Relaxed structures: Sn3GeO8

In Sn3GeO8, every Ge atom was replaced by Si or Hf. Each began in the structure of Sn3GeO8, and the atoms and the lattice relaxed within its symmetry.

Sn3GeO8 (C2/m), relaxed in r2SCAN:
{"group": "C2/m", "cell": {"a": 9.292, "b": 6.246, "c": 4.694, "beta": 90.24}, "sites": [["Ge", "2a", 0, 0, 0], ["O", "4i", 0.1451, 0.5, 0.3214], ["O", "4i", 0.151, 0, 0.2846], ["O", "8j", 0.0947, 0.2328, 0.8138], ["Sn", "2b", 0, 0.5, 0], ["Sn", "4f", 0.25, 0.25, 0.5]]}

Sn3GeO8 (C2/m), relaxed in r2SCAN+rVV10:
{"group": "C2/m", "cell": {"a": 9.256, "b": 6.242, "c": 4.681, "beta": 90.24}, "sites": [["Ge", "2a", 0, 0, 0], ["O", "4i", 0.1446, 0.5, 0.3222], ["O", "4i", 0.1508, 0, 0.2845], ["O", "8j", 0.0951, 0.2327, 0.814], ["Sn", "2b", 0, 0.5, 0], ["Sn", "4f", 0.25, 0.25, 0.5]]}

Sn3SiO8 (C2/m), relaxed in r2SCAN:
{"group": "C2/m", "cell": {"a": 9.111, "b": 6.152, "c": 4.664, "beta": 90.09}, "sites": [["O", "4i", 0.1388, 0.5, 0.3319], ["O", "4i", 0.1488, 0, 0.2747], ["O", "8j", 0.0934, 0.2205, 0.8197], ["Si", "2a", 0, 0, 0], ["Sn", "2b", 0, 0.5, 0], ["Sn", "4f", 0.25, 0.25, 0.5]]}

Sn3HfO8 (C2/m), relaxed in r2SCAN:
{"group": "C2/m", "cell": {"a": 9.559, "b": 6.42, "c": 4.782, "beta": 90.18}, "sites": [["Hf", "2a", 0, 0, 0], ["O", "4i", 0.1525, 0, 0.6893], ["O", "4i", 0.153, 0.5, 0.6981], ["O", "8j", 0.0978, 0.2511, 0.1951], ["Sn", "2b", 0, 0.5, 0], ["Sn", "4f", 0.25, 0.25, 0.5]]}

Sn3HfO8 (C2/m), relaxed in r2SCAN+rVV10:
{"group": "C2/m", "cell": {"a": 9.53, "b": 6.414, "c": 4.768, "beta": 90.18}, "sites": [["Hf", "2a", 0, 0, 0], ["O", "4i", 0.1525, 0, 0.6894], ["O", "4i", 0.153, 0.5, 0.6983], ["O", "8j", 0.0979, 0.2512, 0.1953], ["Sn", "2b", 0, 0.5, 0], ["Sn", "4f", 0.25, 0.25, 0.5]]}

Sn3HfO8 (C2/m), held on the lattice of Sn3GeO8, relaxed in r2SCAN:
{"group": "C2/m", "cell": {"a": 9.29, "b": 6.246, "c": 4.695, "beta": 90.24}, "sites": [["Hf", "2a", 0, 0, 0], ["O", "4i", 0.1433, 0, 0.3273], ["O", "4i", 0.1435, 0.5, 0.3184], ["O", "8j", 0.1075, 0.2517, 0.8202], ["Sn", "2b", 0, 0.5, 0], ["Sn", "4f", 0.25, 0.25, 0.5]]}

Sn3HfO8 (C2/m), held on the lattice of Sn3GeO8, relaxed in PBEsol:
{"group": "C2/m", "cell": {"a": 9.309, "b": 6.269, "c": 4.709, "beta": 90.22}, "sites": [["Hf", "2a", 0, 0, 0], ["O", "4i", 0.1422, 0.5, 0.3212], ["O", "4i", 0.1424, 0, 0.3286], ["O", "8j", 0.1081, 0.2507, 0.8227], ["Sn", "2b", 0, 0.5, 0], ["Sn", "4f", 0.25, 0.25, 0.5]]}
